Relaxed structures: Sr2CuO4

Hydrostatic pressure was applied to Sr2CuO4. The atoms and the lattice relaxed at each pressure.

Sr2CuO4 (I4/mmm), relaxed in SCAN+rVV10 (VASP):
{"group": "I4/mmm", "cell": {"a": 3.841, "c": 12.224}, "sites": [["Cu", "2a", 0, 0, 0], ["O", "4c", 0, 0.5, 0], ["O", "4e", 0, 0, 0.1564], ["Sr", "4e", 0, 0, 0.359]]}

Sr2CuO4 (I4/mmm), relaxed in r2SCAN+D3(BJ) (our DFT code):
{"group": "I4/mmm", "cell": {"a": 3.835, "c": 12.204}, "sites": [["Cu", "2a", 0, 0, 0], ["O", "4c", 0, 0.5, 0], ["O", "4e", 0, 0, 0.1563], ["Sr", "4e", 0, 0, 0.359]]}

Sr2CuO4 (I4/mmm), at 4 GPa, relaxed in r2SCAN (our DFT code):
{"group": "I4/mmm", "cell": {"a": 3.81, "c": 12.135}, "sites": [["Cu", "2a", 0, 0, 0], ["O", "4c", 0, 0.5, 0], ["O", "4e", 0, 0, 0.1567], ["Sr", "4e", 0, 0, 0.3585]]}

Sr2CuO4 (I4/mmm), at 4 GPa, relaxed in PBEsol (our DFT code):
{"group": "I4/mmm", "cell": {"a": 3.796, "c": 12.038}, "sites": [["Cu", "2a", 0, 0, 0], ["O", "4c", 0, 0.5, 0], ["O", "4e", 0, 0, 0.1579], ["Sr", "4e", 0, 0, 0.3586]]}

Sr2CuO4 (I4/mmm), at 4 GPa, relaxed in optB86b-vdW (VASP):
{"group": "I4/mmm", "cell": {"a": 3.822, "c": 12.179}, "sites": [["Cu", "2a", 0, 0, 0], ["O", "4c", 0, 0.5, 0], ["O", "4e", 0, 0, 0.1584], ["Sr", "4e", 0, 0, 0.3587]]}

Sr2CuO4 (I4/mmm), at 4 GPa, relaxed in SCAN+rVV10 (VASP):
{"group": "I4/mmm", "cell": {"a": 3.8, "c": 12.127}, "sites": [["Cu", "2a", 0, 0, 0], ["O", "4c", 0, 0.5, 0], ["O", "4e", 0, 0, 0.157], ["Sr", "4e", 0, 0, 0.3583]]}

Sr2CuO4 (I4/mmm), at 4 GPa, relaxed in r2SCAN+D3(BJ) (our DFT code):
{"group": "I4/mmm", "cell": {"a": 3.795, "c": 12.094}, "sites": [["Cu", "2a", 0, 0, 0], ["O", "4c", 0, 0.5, 0], ["O", "4e", 0, 0, 0.157], ["Sr", "4e", 0, 0, 0.3583]]}

Sr2CuO4 (I4/mmm), at 4 GPa, relaxed in HSE06 (our DFT code):
{"group": "I4/mmm", "cell": {"a": 3.819, "c": 12.056}, "sites": [["Cu", "2a", 0, 0, 0], ["O", "4c", 0, 0.5, 0], ["O", "4e", 0, 0, 0.1557], ["Sr", "4e", 0, 0, 0.3588]]}

Sr2CuO4 (I4/mmm), at 8 GPa, relaxed in r2SCAN (our DFT code):
{"group": "I4/mmm", "cell": {"a": 3.774, "c": 12.037}, "sites": [["Cu", "2a", 0, 0, 0], ["O", "4c", 0, 0.5, 0], ["O", "4e", 0, 0, 0.1573], ["Sr", "4e", 0, 0, 0.358]]}

Sr2CuO4 (I4/mmm), at 8 GPa, relaxed in PBEsol (our DFT code):
{"group": "I4/mmm", "cell": {"a": 3.76, "c": 11.944}, "sites": [["Cu", "2a", 0, 0, 0], ["O", "4c", 0, 0.5, 0], ["O", "4e", 0, 0, 0.1585], ["Sr", "4e", 0, 0, 0.358]]}

Sr2CuO4 (I4/mmm), at 8 GPa, relaxed in optB86b-vdW (VASP):
{"group": "I4/mmm", "cell": {"a": 3.784, "c": 12.081}, "sites": [["Cu", "2a", 0, 0, 0], ["O", "4c", 0, 0.5, 0], ["O", "4e", 0, 0, 0.1589], ["Sr", "4e", 0, 0, 0.3581]]}

Sr2CuO4 (I4/mmm), at 8 GPa, relaxed in SCAN+rVV10 (VASP):
{"group": "I4/mmm", "cell": {"a": 3.766, "c": 12.038}, "sites": [["Cu", "2a", 0, 0, 0], ["O", "4c", 0, 0.5, 0], ["O", "4e", 0, 0, 0.1575], ["Sr", "4e", 0, 0, 0.3578]]}

Sr2CuO4 (I4/mmm), at 8 GPa, relaxed in r2SCAN+D3(BJ) (our DFT code):
{"group": "I4/mmm", "cell": {"a": 3.76, "c": 12.0}, "sites": [["Cu", "2a", 0, 0, 0], ["O", "4c", 0, 0.5, 0], ["O", "4e", 0, 0, 0.1575], ["Sr", "4e", 0, 0, 0.3577]]}

Sr2CuO4 (I4/mmm), at 8 GPa, relaxed in HSE06 (our DFT code):
{"group": "I4/mmm", "cell": {"a": 3.783, "c": 11.957}, "sites": [["Cu", "2a", 0, 0, 0], ["O", "4c", 0, 0.5, 0], ["O", "4e", 0, 0, 0.1564], ["Sr", "4e", 0, 0, 0.3582]]}

Sr2CuO4 (I4/mmm), at 16 GPa, relaxed in r2SCAN (our DFT code):
{"group": "I4/mmm", "cell": {"a": 3.714, "c": 11.873}, "sites": [["Cu", "2a", 0, 0, 0], ["O", "4c", 0, 0.5, 0], ["O", "4e", 0, 0, 0.1582], ["Sr", "4e", 0, 0, 0.3572]]}

Sr2CuO4 (I4/mmm), at 16 GPa, relaxed in PBEsol (our DFT code):
{"group": "I4/mmm", "cell": {"a": 3.698, "c": 11.785}, "sites": [["Cu", "2a", 0, 0, 0], ["O", "4c", 0, 0.5, 0], ["O", "4e", 0, 0, 0.1593], ["Sr", "4e", 0, 0, 0.3572]]}

Sr2CuO4 (I4/mmm), at 16 GPa, relaxed in optB86b-vdW (VASP):
{"group": "I4/mmm", "cell": {"a": 3.721, "c": 11.916}, "sites": [["Cu", "2a", 0, 0, 0], ["O", "4c", 0, 0.5, 0], ["O", "4e", 0, 0, 0.1597], ["Sr", "4e", 0, 0, 0.3572]]}

Sr2CuO4 (I4/mmm), at 16 GPa, relaxed in SCAN+rVV10 (VASP):
{"group": "I4/mmm", "cell": {"a": 3.71, "c": 11.866}, "sites": [["Cu", "2a", 0, 0, 0], ["O", "4c", 0, 0.5, 0], ["O", "4e", 0, 0, 0.1584], ["Sr", "4e", 0, 0, 0.357]]}

Sr2CuO4 (I4/mmm), at 16 GPa, relaxed in r2SCAN+D3(BJ) (our DFT code):
{"group": "I4/mmm", "cell": {"a": 3.702, "c": 11.84}, "sites": [["Cu", "2a", 0, 0, 0], ["O", "4c", 0, 0.5, 0], ["O", "4e", 0, 0, 0.1584], ["Sr", "4e", 0, 0, 0.357]]}

Sr2CuO4 (I4/mmm), at 16 GPa, relaxed in HSE06 (our DFT code):
{"group": "I4/mmm", "cell": {"a": 3.721, "c": 11.795}, "sites": [["Cu", "2a", 0, 0, 0], ["O", "4c", 0, 0.5, 0], ["O", "4e", 0, 0, 0.1573], ["Sr", "4e", 0, 0, 0.3574]]}
